Relaxed structures: TaPt2SSe5

Hydrostatic pressure was applied to TaPt2SSe5. The atoms and the lattice relaxed at each pressure.

TaPt2SSe5 (P3m1), at 1 GPa, relaxed in r2SCAN+D3(BJ):
{"group": "P3m1", "cell": {"a": 3.608, "c": 16.629}, "sites": [["Pt", "1a", 0, 0, 0.3482], ["Pt", "1a", 0, 0, 0.653], ["S", "1b", "1/3", "2/3", 0.4207], ["Se", "1b", "1/3", "2/3", 0.096], ["Se", "1b", "1/3", "2/3", 0.735], ["Se", "1c", "2/3", "1/3", 0.2674], ["Se", "1c", "2/3", "1/3", 0.5719], ["Se", "1c", "2/3", "1/3", 0.9065], ["Ta", "1a", 0, 0, 0.0011]]}

TaPt2SSe5 (P3m1), at 1 GPa, relaxed in rVV10:
{"group": "P3m1", "cell": {"a": 3.683, "c": 16.583}, "sites": [["Pt", "1a", 0, 0, 0.348], ["Pt", "1a", 0, 0, 0.6531], ["S", "1b", "1/3", "2/3", 0.4221], ["Se", "1b", "1/3", "2/3", 0.0978], ["Se", "1b", "1/3", "2/3", 0.737], ["Se", "1c", "2/3", "1/3", 0.2654], ["Se", "1c", "2/3", "1/3", 0.5701], ["Se", "1c", "2/3", "1/3", 0.9052], ["Ta", "1a", 0, 0, 0.0014]]}

TaPt2SSe5 (P3m1), at 1 GPa, relaxed in HSE06+D3(BJ):
{"group": "P3m1", "cell": {"a": 3.574, "c": 15.693}, "sites": [["Pt", "1a", 0, 0, 0.3501], ["Pt", "1a", 0, 0, 0.6512], ["S", "1b", "1/3", "2/3", 0.4259], ["Se", "1b", "1/3", "2/3", 0.102], ["Se", "1b", "1/3", "2/3", 0.7371], ["Se", "1c", "2/3", "1/3", 0.2653], ["Se", "1c", "2/3", "1/3", 0.5664], ["Se", "1c", "2/3", "1/3", 0.9008], ["Ta", "1a", 0, 0, 0.0013]]}

TaPt2SSe5 (P3m1), at 2 GPa, relaxed in r2SCAN+D3(BJ):
{"group": "P3m1", "cell": {"a": 3.603, "c": 16.289}, "sites": [["Pt", "1a", 0, 0, 0.3489], ["Pt", "1a", 0, 0, 0.6523], ["S", "1b", "1/3", "2/3", 0.4227], ["Se", "1b", "1/3", "2/3", 0.0979], ["Se", "1b", "1/3", "2/3", 0.736], ["Se", "1c", "2/3", "1/3", 0.2664], ["Se", "1c", "2/3", "1/3", 0.5698], ["Se", "1c", "2/3", "1/3", 0.9047], ["Ta", "1a", 0, 0, 0.0012]]}

TaPt2SSe5 (P3m1), at 2 GPa, relaxed in rVV10:
{"group": "P3m1", "cell": {"a": 3.675, "c": 16.325}, "sites": [["Pt", "1a", 0, 0, 0.3481], ["Pt", "1a", 0, 0, 0.653], ["S", "1b", "1/3", "2/3", 0.4233], ["Se", "1b", "1/3", "2/3", 0.0992], ["Se", "1b", "1/3", "2/3", 0.7382], ["Se", "1c", "2/3", "1/3", 0.2642], ["Se", "1c", "2/3", "1/3", 0.5688], ["Se", "1c", "2/3", "1/3", 0.9038], ["Ta", "1a", 0, 0, 0.0014]]}

TaPt2SSe5 (P3m1), at 2 GPa, relaxed in HSE06+D3(BJ):
{"group": "P3m1", "cell": {"a": 3.567, "c": 15.498}, "sites": [["Pt", "1a", 0, 0, 0.3502], ["Pt", "1a", 0, 0, 0.6511], ["S", "1b", "1/3", "2/3", 0.4268], ["Se", "1b", "1/3", "2/3", 0.1032], ["Se", "1b", "1/3", "2/3", 0.738], ["Se", "1c", "2/3", "1/3", 0.2644], ["Se", "1c", "2/3", "1/3", 0.5654], ["Se", "1c", "2/3", "1/3", 0.8996], ["Ta", "1a", 0, 0, 0.0013]]}

TaPt2SSe5 (P3m1), at 3 GPa, relaxed in r2SCAN+D3(BJ):
{"group": "P3m1", "cell": {"a": 3.597, "c": 16.02}, "sites": [["Pt", "1a", 0, 0, 0.3494], ["Pt", "1a", 0, 0, 0.6518], ["S", "1b", "1/3", "2/3", 0.4243], ["Se", "1b", "1/3", "2/3", 0.0995], ["Se", "1b", "1/3", "2/3", 0.7367], ["Se", "1c", "2/3", "1/3", 0.2656], ["Se", "1c", "2/3", "1/3", 0.568], ["Se", "1c", "2/3", "1/3", 0.9034], ["Ta", "1a", 0, 0, 0.0013]]}

TaPt2SSe5 (P3m1), at 3 GPa, relaxed in rVV10:
{"group": "P3m1", "cell": {"a": 3.666, "c": 16.127}, "sites": [["Pt", "1a", 0, 0, 0.3482], ["Pt", "1a", 0, 0, 0.653], ["S", "1b", "1/3", "2/3", 0.4242], ["Se", "1b", "1/3", "2/3", 0.1004], ["Se", "1b", "1/3", "2/3", 0.7391], ["Se", "1c", "2/3", "1/3", 0.2633], ["Se", "1c", "2/3", "1/3", 0.5678], ["Se", "1c", "2/3", "1/3", 0.9027], ["Ta", "1a", 0, 0, 0.0014]]}

TaPt2SSe5 (P3m1), at 3 GPa, relaxed in HSE06+D3(BJ):
{"group": "P3m1", "cell": {"a": 3.56, "c": 15.34}, "sites": [["Pt", "1a", 0, 0, 0.3501], ["Pt", "1a", 0, 0, 0.6512], ["S", "1b", "1/3", "2/3", 0.4275], ["Se", "1b", "1/3", "2/3", 0.1042], ["Se", "1b", "1/3", "2/3", 0.739], ["Se", "1c", "2/3", "1/3", 0.2635], ["Se", "1c", "2/3", "1/3", 0.5646], ["Se", "1c", "2/3", "1/3", 0.8987], ["Ta", "1a", 0, 0, 0.0013]]}
